Relaxed structures: InAlNSb

In InAlNSb, one Sb atom in 7 was replaced by Ge, Sn or Te. All runs used one cell of 28 atoms, in which the atoms and the lattice relaxed.

Ge substituting for Sb in InAlNSb (R3m), 1 in 7, relaxed in PBE (VASP):
{"group": "R3", "cell": {"a": 10.307, "c": 19.88}, "sites": [["Al", "3a", 0, 0, 0.4051], ["Al", "9b", 0.0495, 0.2373, 0.0703], ["Al", "9b", 0.155, 0.7092, 0.4047], ["Ge", "3a", 0, 0, 0.8031], ["In", "3a", 0, 0, 0.9392], ["In", "9b", 0.0468, 0.2389, 0.6132], ["In", "9b", 0.1411, 0.7129, 0.9485], ["N", "3a", 0, 0, 0.3113], ["N", "9b", 0.0485, 0.2376, 0.9766], ["N", "9b", 0.1441, 0.7131, 0.3109], ["Sb", "9b", 0.0525, 0.2435, 0.4692], ["Sb", "9b", 0.1418, 0.7172, 0.8037]]}

Sn substituting for Sb in InAlNSb (R3m), 1 in 7, relaxed in PBE (VASP):
{"group": "R3", "cell": {"a": 10.314, "c": 20.19}, "sites": [["Al", "3a", 0, 0, 0.8318], ["Al", "9b", 0.0567, 0.245, 0.5001], ["Al", "9b", 0.1451, 0.7107, 0.8286], ["In", "3a", 0, 0, 0.3784], ["In", "9b", 0.0476, 0.2407, 0.0423], ["In", "9b", 0.1434, 0.7149, 0.3755], ["N", "3a", 0, 0, 0.7393], ["N", "9b", 0.0505, 0.2407, 0.4077], ["N", "9b", 0.1421, 0.714, 0.7366], ["Sb", "9b", 0.0568, 0.244, 0.8984], ["Sb", "9b", 0.1474, 0.7242, 0.2317], ["Sn", "3a", 0, 0, 0.2374]]}

Te substituting for Sb in InAlNSb (R3m), 1 in 7, relaxed in PBE (VASP):
{"group": "R3", "cell": {"a": 10.485, "c": 19.801}, "sites": [["Al", "3a", 0, 0, 0.8327], ["Al", "9b", 0.0499, 0.2403, 0.4995], ["Al", "9b", 0.139, 0.7153, 0.8328], ["In", "3a", 0, 0, 0.3828], ["In", "9b", 0.0478, 0.238, 0.0428], ["In", "9b", 0.143, 0.7135, 0.3756], ["N", "3a", 0, 0, 0.7383], ["N", "9b", 0.0481, 0.2388, 0.4049], ["N", "9b", 0.1449, 0.7142, 0.739], ["Sb", "9b", 0.0473, 0.2377, 0.8974], ["Sb", "9b", 0.145, 0.716, 0.2301], ["Te", "3a", 0, 0, 0.2299]]}
